Relaxed structures: Mn3N2

A uniaxial stress strained Mn3N2 along [001]. Positive strain is tensile. The atoms and the rest of the lattice relaxed, so that the only stress is the imposed one.

Mn3N2 (I4/mmm), spin-polarized, relaxed in optB86b-vdW (VASP):
{"group": "I4/mmm", "cell": {"a": 2.842, "c": 11.71}, "sites": [["Mn", "2a", 0, 0, 0], ["Mn", "4e", 0, 0, 0.3421], ["N", "4e", 0, 0, 0.1632]]}

Mn3N2 (I4/mmm), spin-polarized, relaxed in MS-B86bl (VASP):
{"group": "I4/mmm", "cell": {"a": 2.915, "c": 12.032}, "sites": [["Mn", "2a", 0, 0, 0], ["Mn", "4e", 0, 0, 0.3356], ["N", "4e", 0, 0, 0.1613]]}

Mn3N2 (I4/mmm), spin-polarized, relaxed in HSE06 (our DFT code):
{"group": "I4/mmm", "cell": {"a": 3.036, "c": 12.224}, "sites": [["Mn", "2a", 0, 0, 0], ["Mn", "4e", 0, 0, 0.3312], ["N", "4e", 0, 0, 0.1585]]}

Mn3N2 (I4/mmm), -0.8% uniaxial strain along [001], spin-polarized, relaxed in r2SCAN (our DFT code):
{"group": "I4/mmm", "cell": {"a": 2.966, "c": 11.963}, "sites": [["Mn", "2a", 0, 0, 0], ["Mn", "4e", 0, 0, 0.334], ["N", "4e", 0, 0, 0.1607]]}

Mn3N2 (I4/mmm), -0.8% uniaxial strain along [001], spin-polarized, relaxed in PBEsol (our DFT code):
{"group": "I4/mmm", "cell": {"a": 2.817, "c": 11.481}, "sites": [["Mn", "2a", 0, 0, 0], ["Mn", "4e", 0, 0, 0.3427], ["N", "4e", 0, 0, 0.1638]]}

Mn3N2 (I4/mmm), -0.8% uniaxial strain along [001], spin-polarized, relaxed in r2SCAN+rVV10 (our DFT code):
{"group": "I4/mmm", "cell": {"a": 2.952, "c": 11.918}, "sites": [["Mn", "2a", 0, 0, 0], ["Mn", "4e", 0, 0, 0.3344], ["N", "4e", 0, 0, 0.1609]]}

Mn3N2 (I4/mmm), -0.8% uniaxial strain along [001], spin-polarized, relaxed in HSE06 (our DFT code):
{"group": "I4/mmm", "cell": {"a": 3.04, "c": 12.128}, "sites": [["Mn", "2a", 0, 0, 0], ["Mn", "4e", 0, 0, 0.3317], ["N", "4e", 0, 0, 0.1589]]}

Mn3N2 (I4/mmm), -1.6% uniaxial strain along [001], spin-polarized, relaxed in r2SCAN (our DFT code):
{"group": "P4/mmm", "cell": {"a": 2.97, "c": 11.866}, "sites": [["Mn", "1a", 0, 0, 0], ["Mn", "1d", 0.5, 0.5, 0.5], ["Mn", "2g", 0, 0, 0.3344], ["Mn", "2h", 0.5, 0.5, 0.1654], ["N", "2g", 0, 0, 0.161], ["N", "2h", 0.5, 0.5, 0.339]]}

Mn3N2 (I4/mmm), -1.6% uniaxial strain along [001], spin-polarized, relaxed in PBEsol (our DFT code):
{"group": "I4/mmm", "cell": {"a": 2.82, "c": 11.388}, "sites": [["Mn", "2a", 0, 0, 0], ["Mn", "4e", 0, 0, 0.3432], ["N", "4e", 0, 0, 0.1643]]}

Mn3N2 (I4/mmm), -1.6% uniaxial strain along [001], spin-polarized, relaxed in r2SCAN+rVV10 (our DFT code):
{"group": "P4/mmm", "cell": {"a": 2.956, "c": 11.822}, "sites": [["Mn", "1a", 0, 0, 0], ["Mn", "1d", 0.5, 0.5, 0.5], ["Mn", "2g", 0, 0, 0.3349], ["Mn", "2h", 0.5, 0.5, 0.1649], ["N", "2g", 0, 0, 0.1613], ["N", "2h", 0.5, 0.5, 0.3387]]}

Mn3N2 (I4/mmm), -1.6% uniaxial strain along [001], spin-polarized, relaxed in HSE06 (our DFT code):
{"group": "P4/mmm", "cell": {"a": 3.043, "c": 12.03}, "sites": [["Mn", "1a", 0, 0, 0], ["Mn", "1d", 0.5, 0.5, 0.5], ["Mn", "2g", 0, 0, 0.3325], ["Mn", "2h", 0.5, 0.5, 0.1677], ["N", "2g", 0, 0, 0.1593], ["N", "2h", 0.5, 0.5, 0.3407]]}

Mn3N2 (I4/mmm), -2.4% uniaxial strain along [001], spin-polarized, relaxed in r2SCAN (our DFT code):
{"group": "I4/mmm", "cell": {"a": 2.973, "c": 11.77}, "sites": [["Mn", "2a", 0, 0, 0], ["Mn", "4e", 0, 0, 0.3351], ["N", "4e", 0, 0, 0.1614]]}

Mn3N2 (I4/mmm), -2.4% uniaxial strain along [001], spin-polarized, relaxed in PBEsol (our DFT code):
{"group": "P4/mmm", "cell": {"a": 2.822, "c": 11.296}, "sites": [["Mn", "1a", 0, 0, 0], ["Mn", "1d", 0.5, 0.5, 0.5], ["Mn", "2g", 0, 0, 0.3437], ["Mn", "2h", 0.5, 0.5, 0.1564], ["N", "2g", 0, 0, 0.1648], ["N", "2h", 0.5, 0.5, 0.3352]]}

Mn3N2 (I4/mmm), -2.4% uniaxial strain along [001], spin-polarized, relaxed in optB86b-vdW (VASP):
{"group": "I4/mmm", "cell": {"a": 2.849, "c": 11.43}, "sites": [["Mn", "2a", 0, 0, 0], ["Mn", "4e", 0, 0, 0.3437], ["N", "4e", 0, 0, 0.1648]]}

Mn3N2 (I4/mmm), -2.4% uniaxial strain along [001], spin-polarized, relaxed in r2SCAN+rVV10 (our DFT code):
{"group": "I4/mmm", "cell": {"a": 2.96, "c": 11.726}, "sites": [["Mn", "2a", 0, 0, 0], ["Mn", "4e", 0, 0, 0.3356], ["N", "4e", 0, 0, 0.1616]]}

Mn3N2 (I4/mmm), -2.4% uniaxial strain along [001], spin-polarized, relaxed in MS-B86bl (VASP):
{"group": "P4/mmm", "cell": {"a": 2.917, "c": 11.741}, "sites": [["Mn", "1a", 0, 0, 0], ["Mn", "1d", 0.5, 0.5, 0.5], ["Mn", "2g", 0, 0, 0.3385], ["Mn", "2h", 0.5, 0.5, 0.1615], ["N", "2g", 0, 0, 0.1626], ["N", "2h", 0.5, 0.5, 0.3375]]}

Mn3N2 (I4/mmm), -2.4% uniaxial strain along [001], spin-polarized, relaxed in HSE06 (our DFT code):
{"group": "I4/mmm", "cell": {"a": 3.047, "c": 11.933}, "sites": [["Mn", "2a", 0, 0, 0], ["Mn", "4e", 0, 0, 0.3328], ["N", "4e", 0, 0, 0.1597]]}

Mn3N2 (I4/mmm), -2.4% uniaxial strain along [001], other dimensions held, spin-polarized, relaxed in r2SCAN (our DFT code):
{"group": "I4/mmm", "cell": {"a": 2.962, "c": 11.77}, "sites": [["Mn", "2a", 0, 0, 0], ["Mn", "4e", 0, 0, 0.3352], ["N", "4e", 0, 0, 0.1614]]}

Mn3N2 (I4/mmm), -2.4% uniaxial strain along [001], other dimensions held, spin-polarized, relaxed in PBEsol (our DFT code):
{"group": "I4/mmm", "cell": {"a": 2.815, "c": 11.296}, "sites": [["Mn", "2a", 0, 0, 0], ["Mn", "4e", 0, 0, 0.3439], ["N", "4e", 0, 0, 0.1648]]}

Mn3N2 (I4/mmm), -2.4% uniaxial strain along [001], other dimensions held, spin-polarized, relaxed in r2SCAN+rVV10 (our DFT code):
{"group": "I4/mmm", "cell": {"a": 2.949, "c": 11.726}, "sites": [["Mn", "2a", 0, 0, 0], ["Mn", "4e", 0, 0, 0.3357], ["N", "4e", 0, 0, 0.1616]]}

Mn3N2 (I4/mmm), -2.4% uniaxial strain along [001], other dimensions held, spin-polarized, relaxed in HSE06 (our DFT code):
{"group": "I4/mmm", "cell": {"a": 3.036, "c": 11.933}, "sites": [["Mn", "2a", 0, 0, 0], ["Mn", "4e", 0, 0, 0.3328], ["N", "4e", 0, 0, 0.1597]]}
